Relaxed structures: W2Si3C5

Biaxial strain was applied to W2Si3C5 in the (001) plane. Positive strain is tensile. Indices refer to the conventional cell of the ordered crystal (I-4m2). The atoms and the rest of the lattice relaxed, so that the only stress is the imposed one.

W2Si3C5 (I-4m2), relaxed in PBEsol (VASP):
{"group": "I-4m2", "cell": {"a": 3.14, "c": 23.04}, "sites": [["C", "2a", 0, 0, 0], ["C", "4e", 0, 0, 0.2034], ["C", "4e", 0, 0, 0.3896], ["Si", "2d", 0, 0.5, 0.75], ["Si", "4f", 0, 0.5, 0.1563], ["W", "4f", 0, 0.5, 0.5528]]}

W2Si3C5 (I-4m2), -1% biaxial strain in the (001) plane, relaxed in r2SCAN (VASP):
{"group": "I-4m2", "cell": {"a": 3.116, "c": 23.269}, "sites": [["C", "2b", 0, 0, 0.5], ["C", "4e", 0, 0, 0.1112], ["C", "4e", 0, 0, 0.2964], ["Si", "2c", 0, 0.5, 0.25], ["Si", "4f", 0, 0.5, 0.6568], ["W", "4f", 0, 0.5, 0.0527]]}

W2Si3C5 (I-4m2), -1% biaxial strain in the (001) plane, relaxed in PBEsol (VASP):
{"group": "I-4m2", "cell": {"a": 3.109, "c": 23.249}, "sites": [["C", "2a", 0, 0, 0], ["C", "4e", 0, 0, 0.2034], ["C", "4e", 0, 0, 0.3894], ["Si", "2d", 0, 0.5, 0.75], ["Si", "4f", 0, 0.5, 0.1565], ["W", "4f", 0, 0.5, 0.5529]]}

W2Si3C5 (I-4m2), -2% biaxial strain in the (001) plane, relaxed in r2SCAN (VASP):
{"group": "I-4m2", "cell": {"a": 3.084, "c": 23.48}, "sites": [["C", "2a", 0, 0, 0], ["C", "4e", 0, 0, 0.2037], ["C", "4e", 0, 0, 0.3885], ["Si", "2d", 0, 0.5, 0.75], ["Si", "4f", 0, 0.5, 0.1571], ["W", "4f", 0, 0.5, 0.5529]]}

W2Si3C5 (I-4m2), -2% biaxial strain in the (001) plane, relaxed in PBEsol (VASP):
{"group": "I-4m2", "cell": {"a": 3.077, "c": 23.467}, "sites": [["C", "2a", 0, 0, 0], ["C", "4e", 0, 0, 0.2035], ["C", "4e", 0, 0, 0.3891], ["Si", "2d", 0, 0.5, 0.75], ["Si", "4f", 0, 0.5, 0.1568], ["W", "4f", 0, 0.5, 0.5531]]}

W2Si3C5 (I-4m2), -3% biaxial strain in the (001) plane, relaxed in r2SCAN (VASP):
{"group": "I-4m2", "cell": {"a": 3.053, "c": 23.699}, "sites": [["C", "2a", 0, 0, 0], ["C", "4e", 0, 0, 0.2039], ["C", "4e", 0, 0, 0.3881], ["Si", "2d", 0, 0.5, 0.75], ["Si", "4f", 0, 0.5, 0.1574], ["W", "4f", 0, 0.5, 0.553]]}

W2Si3C5 (I-4m2), -3% biaxial strain in the (001) plane, relaxed in PBEsol (VASP):
{"group": "I-4m2", "cell": {"a": 3.046, "c": 23.692}, "sites": [["C", "2a", 0, 0, 0], ["C", "4e", 0, 0, 0.2037], ["C", "4e", 0, 0, 0.3888], ["Si", "2d", 0, 0.5, 0.75], ["Si", "4f", 0, 0.5, 0.1571], ["W", "4f", 0, 0.5, 0.5532]]}

W2Si3C5 (I-4m2), -3% biaxial strain in the (001) plane, other dimensions held, relaxed in r2SCAN (VASP):
{"group": "I-4m2", "cell": {"a": 3.053, "c": 23.069}, "sites": [["C", "2a", 0, 0, 0], ["C", "4e", 0, 0, 0.2039], ["C", "4e", 0, 0, 0.3879], ["Si", "2d", 0, 0.5, 0.75], ["Si", "4f", 0, 0.5, 0.1574], ["W", "4f", 0, 0.5, 0.5533]]}

W2Si3C5 (I-4m2), -3% biaxial strain in the (001) plane, other dimensions held, relaxed in PBEsol (VASP):
{"group": "I-4m2", "cell": {"a": 3.046, "c": 23.04}, "sites": [["C", "2a", 0, 0, 0], ["C", "4e", 0, 0, 0.2037], ["C", "4e", 0, 0, 0.3885], ["Si", "2d", 0, 0.5, 0.75], ["Si", "4f", 0, 0.5, 0.1571], ["W", "4f", 0, 0.5, 0.5535]]}
